Hexagonal YRu6P4 from first principles

YRu6P4 was modelled from ScRu6P4 (P-6m2) by replacing Sc by Y.

Our DFT code relaxed the cell in r2SCAN, with our DFT code's soft PAW datasets, plane waves to 500 eV, Gaussian smearing of 0.1 eV. A copy was also relaxed with PBEsol (our DFT code).

Computing times, on virtual CPUs of a shared AMD EPYC server
Method | k-points | One run
r2SCAN (our DFT code) | 6×6×9 | 50 s on 1 CPU
PBEsol (our DFT code) | 6×6×9 | 43 s on 1 CPU
MS-B86bl (VASP) | 6×6×9 | not given
LAK (VASP) | 6×6×9 | not given
HSE06 (our DFT code) | 6×6×9 | 80 s on 8 CPUs
One run is the wall time to compute the 11-atom cell from scratch, at fixed geometry with those k-points, plus any analysis of its bands, orbitals and charges, which differs between methods.

The formation energy's elemental references include orthorhombic P. The resistivity is only the part that phonons cause in a perfect, ordered crystal, by the Boltzmann equation with harmonic phonons and no thermal expansion. In tests, half of 74 compounds measured 1.1 to 2 times r2SCAN's value, or 1.2 to 2.1 times PBEsol's, in part from their defects. A quarter measured more, carbides often several times as much, and a few about a third less than was computed. The mean over directions is the inverse of the mean conductivity, and is near a polycrystal's value.

data_YRu6P4
_symmetry_space_group_name_H-M 'P-6m2'
_symmetry_Int_Tables_number 187
_cell_length_a 6.902
_cell_length_b 6.902
_cell_length_c 3.715
_cell_angle_alpha 90
_cell_angle_beta 90
_cell_angle_gamma 120
loop_
_atom_site_label
_atom_site_fract_x
_atom_site_fract_y
_atom_site_fract_z
P1 0 0 0
P2 0.0448 0.5224 0.5
Y1 0.6667 0.3333 0
Ru1 0.2019 0.4038 0
Ru2 0.2676 0.1338 0.5

Property | Method and value
Formation energy (eV/atom) | r2SCAN gives −0.827, PBEsol gives −0.831
Volume per atom (Å³) | r2SCAN gives 13.93, PBEsol gives 13.71
Resistivity from phonons at 300 K (mean over directions), in μΩ cm | r2SCAN gives 37.7, PBEsol gives 35.5
Bulk modulus (GPa) | PBEsol gives 258

It has no band gap in r2SCAN, and the states at the Fermi level are mainly Ru d. It has none in HSE06 either.

At 0 K, r2SCAN finds no imaginary vibration in a supercell of 176 atoms.